Ga7AlSe8 (P3m1)

The starting structure is that of GaSe (P6_3mc), with 1/8 of the Ga replaced by Al in one ordered arrangement.

How was it computed?
Our DFT code relaxed the cell in r2SCAN+D3(BJ), with our DFT code's soft PAW datasets, plane waves to 500 eV, Gaussian smearing of 0.1 eV. A copy was also relaxed with the hybrid HSE06+D3(BJ) (our DFT code) and rVV10 (our DFT code).

Computing times, on virtual CPUs of a shared AMD EPYC server
Method | k-points | One run
r2SCAN+D3(BJ) (our DFT code) | 9×9×1 | 2 min on 1 CPU
rVV10 (our DFT code) | 9×9×1 | 72 s on 1 CPU
rSCAN (VASP) | 9×9×1 | not given
DD-RSH-CAM (our DFT code) | 5×5×1 | 1.7 min on 2 CPUs
HSE06+D3(BJ) (our DFT code) | 4×4×1 | 87 s on 2 CPUs
One run is the wall time to compute the 16-atom cell from scratch, at fixed geometry with those k-points, plus any analysis of its bands, orbitals and charges, which differs between methods. One run of DD-RSH-CAM (our DFT code) leaves out the run for its permittivity. Semilocal runs correct the energies, forces and stresses of HSE06+D3(BJ) (our DFT code) for a coarse k-mesh, and a single run's time leaves them out.

HSE06+D3(BJ) (our DFT code): In tests on layered crystals, this functional made a layer's own lattice about 1% too small, and put the layers about 3% too close. The HSE06+D3(BJ) k-mesh is coarse, which can put its gap about 0.05 eV off.

Where are the atoms?
The crystal is trigonal (P3m1). Its primitive cell in extended XYZ format, in Å:
16
Lattice="3.7521 0 0 -1.876 3.2494 0 0 0 32.2677" pbc="T T T"
Al 0 2.166 6.847
Ga 0 0 17.398
Ga 1.876 1.083 23.007
Ga 0 0 1.231
Ga 0 2.166 9.33
Ga 1.876 1.083 25.437
Ga 0 0 31.069
Ga 0 0 14.968
Se 0 0 21.854
Se 1.876 1.083 29.916
Se 1.876 1.083 2.389
Se 0 0 10.496
Se 0 0 5.72
Se 0 2.166 18.555
Se 0 0 26.594
Se 0 2.166 13.814

What does the calculation predict?
Property | r2SCAN+D3(BJ) | HSE06+D3(BJ) | rVV10
Band gap (eV) | 1.43 | 1.60 | 0.47
Formation energy (eV/atom) | −0.701 | −0.685 | −0.581
Volume per atom (Å³) | 24.59 | 23.62 | 25.68
Bulk modulus (GPa) | 31 | n/a | 31
Harmonic-mean electron mass (m_e) | 0.436 | 0.431 | n/a
Harmonic-mean hole mass (m_e) | 0.37 | 0.32 | n/a

In r2SCAN+D3(BJ) the valence edge is mainly Se p. LDA in the program GPAW disagrees on the harmonic-mean electron mass, giving 0.116 m_e. VdW-DF2 in the program VASP disagrees on the volume per atom, giving 28.05 Å³.

What is known of its stability?
At 0 K, rVV10 finds no imaginary vibration at the zone centre.